Relaxed structures: ScTaO4

Biaxial strain was applied to ScTaO4 in the (001) plane. Positive strain is tensile. Indices refer to the conventional cell of the ordered crystal (P2/c). The atoms and the rest of the lattice relaxed, so that the only stress is the imposed one.

ScTaO4 (P2/c), relaxed in BLYP (SIESTA):
{"group": "P2/c", "cell": {"a": 4.863, "b": 5.815, "c": 5.198, "beta": 91.32}, "sites": [["O", "4g", 0.2168, 0.1091, 0.9342], ["O", "4g", 0.2649, 0.3813, 0.4048], ["Sc", "2f", 0.5, 0.3236, 0.75], ["Ta", "2e", 0, 0.1768, 0.25]]}

ScTaO4 (P2/c), -1.5% biaxial strain in the (001) plane, relaxed in PBEsol (our DFT code):
{"group": "P2/c", "cell": {"a": 4.725, "b": 5.585, "c": 5.159, "beta": 91.69}, "sites": [["O", "4g", 0.2205, 0.1066, 0.9382], ["O", "4g", 0.2652, 0.3872, 0.4076], ["Sc", "2f", 0.5, 0.3239, 0.75], ["Ta", "2e", 0, 0.1763, 0.25]]}

ScTaO4 (P2/c), -1.5% biaxial strain in the (001) plane, relaxed in BLYP (SIESTA):
{"group": "P2/c", "cell": {"a": 4.789, "b": 5.729, "c": 5.262, "beta": 91.53}, "sites": [["O", "4g", 0.2187, 0.1094, 0.9365], ["O", "4g", 0.2652, 0.3829, 0.4057], ["Sc", "2f", 0.5, 0.3258, 0.75], ["Ta", "2e", 0, 0.1746, 0.25]]}

ScTaO4 (P2/c), -3% biaxial strain in the (001) plane, relaxed in PBEsol (our DFT code):
{"group": "P2/c", "cell": {"a": 4.653, "b": 5.5, "c": 5.223, "beta": 92.0}, "sites": [["O", "4g", 0.2234, 0.1063, 0.9423], ["O", "4g", 0.2649, 0.3894, 0.4093], ["Sc", "2f", 0.5, 0.324, 0.75], ["Ta", "2e", 0, 0.175, 0.25]]}

ScTaO4 (P2/c), -3% biaxial strain in the (001) plane, relaxed in BLYP (SIESTA):
{"group": "P2/c", "cell": {"a": 4.716, "b": 5.642, "c": 5.327, "beta": 91.77}, "sites": [["O", "4g", 0.221, 0.1098, 0.9392], ["O", "4g", 0.2653, 0.3844, 0.4068], ["Sc", "2f", 0.5, 0.3273, 0.75], ["Ta", "2e", 0, 0.1725, 0.25]]}

ScTaO4 (P2/c), -4.5% biaxial strain in the (001) plane, relaxed in PBEsol (our DFT code):
{"group": "P2/c", "cell": {"a": 4.582, "b": 5.415, "c": 5.287, "beta": 92.36}, "sites": [["O", "4g", 0.2268, 0.1057, 0.9468], ["O", "4g", 0.2642, 0.3921, 0.411], ["Sc", "2f", 0.5, 0.3233, 0.75], ["Ta", "2e", 0, 0.1739, 0.25]]}

ScTaO4 (P2/c), -4.5% biaxial strain in the (001) plane, relaxed in r2SCAN (our DFT code):
{"group": "P2/c", "cell": {"a": 4.59, "b": 5.434, "c": 5.301, "beta": 92.29}, "sites": [["O", "4g", 0.2257, 0.1062, 0.9462], ["O", "4g", 0.2637, 0.3905, 0.41], ["Sc", "2f", 0.5, 0.3239, 0.75], ["Ta", "2e", 0, 0.1735, 0.25]]}

ScTaO4 (P2/c), -4.5% biaxial strain in the (001) plane, relaxed in BLYP (SIESTA):
{"group": "P2/c", "cell": {"a": 4.643, "b": 5.555, "c": 5.393, "beta": 92.04}, "sites": [["O", "4g", 0.2235, 0.1101, 0.9423], ["O", "4g", 0.265, 0.386, 0.4081], ["Sc", "2f", 0.5, 0.3283, 0.75], ["Ta", "2e", 0, 0.1704, 0.25]]}

ScTaO4 (P2/c), -4.5% biaxial strain in the (001) plane, other dimensions held, relaxed in PBEsol (our DFT code):
{"group": "P2/c", "cell": {"a": 4.581, "b": 5.415, "c": 5.093, "beta": 91.35}, "sites": [["O", "4g", 0.232, 0.0941, 0.9493], ["O", "4g", 0.2599, 0.4019, 0.4179], ["Sc", "2f", 0.5, 0.3141, 0.75], ["Ta", "2e", 0, 0.1855, 0.25]]}

ScTaO4 (P2/c), -4.5% biaxial strain in the (001) plane, other dimensions held, relaxed in BLYP (SIESTA):
{"group": "P2/c", "cell": {"a": 4.643, "b": 5.555, "c": 5.199, "beta": 91.25}, "sites": [["O", "4g", 0.2281, 0.1015, 0.9424], ["O", "4g", 0.2614, 0.3934, 0.4129], ["Sc", "2f", 0.5, 0.3216, 0.75], ["Ta", "2e", 0, 0.1791, 0.25]]}
